Crystal record: In3BP3As (Cm)

In3BP3As was built from In3GaP3Sb (Cm; itself made from InP by substitution) by replacing Sb by As, then replacing Ga by B.

We optimised the atoms and lattice with plane-wave r2SCAN in our DFT code, keeping the symmetry. We then ran the hybrid HSE06 (VASP) on the result. For comparison we relaxed it with PBEsol (our DFT code) and the machine-learned potential MACE-MPA-0.

Computing times, on virtual CPUs of a shared Intel Xeon server
Method | k-points | One run
r2SCAN (our DFT code) | 7×7×4 | 5 min on 4 CPUs
PBEsol (our DFT code) | 7×7×4 | 3.3 min on 1 CPU
MS-PBEl (VASP) | 7×7×4 | not given
HSE06 (VASP) | 4×4×2 | not given
HISS (our DFT code) | 4×4×3 | 1.7 min on 4 CPUs
MACE-MPA-0 | n/a | under 1 s on 1 CPU
One run is the wall time to compute the 8-atom cell from scratch, at fixed geometry with those k-points, plus any analysis of its bands, orbitals and charges, which differs between methods. Semilocal runs correct the energies, forces and stresses of HISS (our DFT code) for a coarse k-mesh, and a single run's time leaves them out.

A machine-learned potential finds that this structure, once disturbed, distorts and gains at least 22 meV per atom. The formation energy's elemental references include orthorhombic P.

The crystal is monoclinic, Cm (No. 8), with a = 13.130 Å, b = 3.956 Å, c = 6.953 Å, β = 98.7°. Its sites are P 2a (0.8453, 0, 0.946), 2a (0.0588, 0, 0.740), 2a (0.5457, 0, 0.138); B 2a (0.9968, 0, 0.988); In 2a (0.5040, 0, 0.503), 2a (0.2549, 0, 0.777), 2a (0.7407, 0, 0.222); As 2a (0.3038, 0, 0.436). B has 4 P at 1.97 to 2.28 Å.

At 0 K, r2SCAN finds it unstable, with imaginary vibration at the zone centre (down to 42i cm⁻¹).

Property | r2SCAN | HSE06 | PBEsol | MACE-MPA-0
Band gap (eV) | 0.34 | 0.71 | 0.10 | n/a
Formation energy (eV/atom) | −0.138 | n/a | −0.013 | −0.009
Volume per atom (Å³) | 22.31 | n/a | 21.91 | 23.05
Harmonic-mean electron mass (m_e) | 0.127 | n/a | n/a | n/a
Harmonic-mean hole mass (m_e) | 0.13 | n/a | n/a | n/a
Highest TO phonon at Γ (cm⁻¹) | 677 | n/a | 681 | 524

In r2SCAN the gap is direct; the valence edge is mainly P p and As p. The hybrid HISS in our DFT code disagrees on the band gap, giving 1.03 eV.